Relaxed structures: AgCl

Films of AgCl with (001) faces were cut to different thicknesses. Each has the bulk's composition, and bare surfaces. The in-plane lattice was held at the bulk's, and all atoms relaxed.

AgCl (Fm-3m), relaxed in LDA (CP2K):
{"group": "Fm-3m", "cell": {"a": 5.387}, "sites": [["Ag", "4a", 0, 0, 0], ["Cl", "4b", 0, 0, 0.5]]}

The (001) surface of AgCl (Fm-3m), 8.2 Å film, relaxed in LDA (CP2K):
6
Lattice="3.8091 0 0 0 3.8091 0 0 0 18.4448" pbc="T T F"
Cl 0 0 6.468
Ag 1.905 1.905 6.573
Ag 0 0 9.222
Cl 1.905 1.905 9.222
Ag 1.905 1.905 11.872
Cl 0 0 11.977

The (001) surface of AgCl (Fm-3m), 10.9 Å film, relaxed in LDA (CP2K):
8
Lattice="3.8091 0 0 0 3.8091 0 0 0 21.1672" pbc="T T F"
Cl 0 0 6.453
Ag 1.905 1.905 6.656
Ag 0 0 9.146
Cl 1.905 1.905 9.306
Cl 0 0 11.861
Ag 1.905 1.905 12.021
Ag 0 0 14.511
Cl 1.905 1.905 14.714

The (001) surface of AgCl (Fm-3m), 13.6 Å film, relaxed in LDA (CP2K):
10
Lattice="3.8091 0 0 0 3.8091 0 0 0 23.8896" pbc="T T F"
Cl 0 0 6.482
Ag 1.905 1.905 6.628
Ag 0 0 9.206
Cl 1.905 1.905 9.279
Cl 0 0 11.945
Ag 1.905 1.905 11.945
Cl 1.905 1.905 14.61
Ag 0 0 14.684
Ag 1.905 1.905 17.262
Cl 0 0 17.408

The (001) surface of AgCl (Fm-3m), 16.3 Å film, relaxed in LDA (CP2K):
12
Lattice="3.8091 0 0 0 3.8091 0 0 0 26.612" pbc="T T F"
Cl 0 0 6.492
Ag 1.905 1.905 6.665
Ag 0 0 9.2
Cl 1.905 1.905 9.316
Cl 0 0 11.926
Ag 1.905 1.905 12.005
Ag 0 0 14.607
Cl 1.905 1.905 14.686
Cl 0 0 17.296
Ag 1.905 1.905 17.412
Ag 0 0 19.947
Cl 1.905 1.905 20.12
